Relaxed structures: ZrMoS4

One point defect at a time was put into ZrMoS4: Mo-on-S antisite (next to 3 Mo); S-on-Mo antisite; Zr-on-Mo antisite. The perfect cell has 24 atoms. Its lattice was held, and the atoms relaxed.

A neutral Mo-on-S antisite (next to 3 Mo) in ZrMoS4 (P-6m2), 24-atom cell, relaxed in rev-vdW-DF2 (Quantum ESPRESSO):
{"group": "P3m1", "cell": {"a": 6.718, "c": 12.266}, "sites": [["Mo", "1a", 0, 0, 0.2167], ["Mo", "1c", "2/3", "1/3", 0.0093], ["Mo", "3d", 0.1671, 0.3343, 0.0183], ["S", "1a", 0, 0, 0.9023], ["S", "1c", "2/3", "1/3", 0.3494], ["S", "1c", "2/3", "1/3", 0.6131], ["S", "3d", 0.0044, 0.5022, 0.8904], ["S", "3d", 0.161, 0.3221, 0.339], ["S", "3d", 0.1671, 0.3341, 0.6129], ["S", "3d", 0.5045, 0.009, 0.1338], ["Zr", "1a", 0, 0, 0.4823], ["Zr", "3d", 0.5007, 0.0013, 0.4812]]}

A neutral S-on-Mo antisite in ZrMoS4 (P-6m2), 24-atom cell, relaxed in rev-vdW-DF2 (Quantum ESPRESSO):
{"group": "Amm2", "cell": {"a": 12.266, "b": 6.718, "c": 11.636}, "sites": [["Mo", "2b", 0.5, 0, 0.1695], ["Mo", "4e", 0.5, 0.2403, 0.925], ["S", "2b", 0.5, 0, 0.6001], ["S", "4c", 0.1334, 0, 0.1687], ["S", "4c", 0.1335, 0, 0.669], ["S", "4c", 0.3761, 0, 0.8503], ["S", "4c", 0.378, 0, 0.3371], ["S", "8f", 0.1334, 0.2499, 0.4188], ["S", "8f", 0.3746, 0.236, 0.0886], ["Zr", "2a", 0, 0, 0.3356], ["Zr", "2a", 0, 0, 0.8355], ["Zr", "4d", 0, 0.2498, 0.5853]]}

A neutral Zr-on-Mo antisite in ZrMoS4 (P-6m2), 24-atom cell, relaxed in rev-vdW-DF2 (Quantum ESPRESSO):
{"group": "P-6m2", "cell": {"a": 6.718, "c": 12.266}, "sites": [["Mo", "3j", 0.5026, 0.0052, 0], ["S", "2g", 0, 0, 0.3666], ["S", "2h", "1/3", "2/3", 0.1214], ["S", "6n", 0.0001, 0.5001, 0.3668], ["S", "6n", 0.3489, 0.1744, 0.1256], ["Zr", "1a", 0, 0, 0], ["Zr", "1d", "1/3", "2/3", 0.5], ["Zr", "3k", 0.3333, 0.1666, 0.5]]}
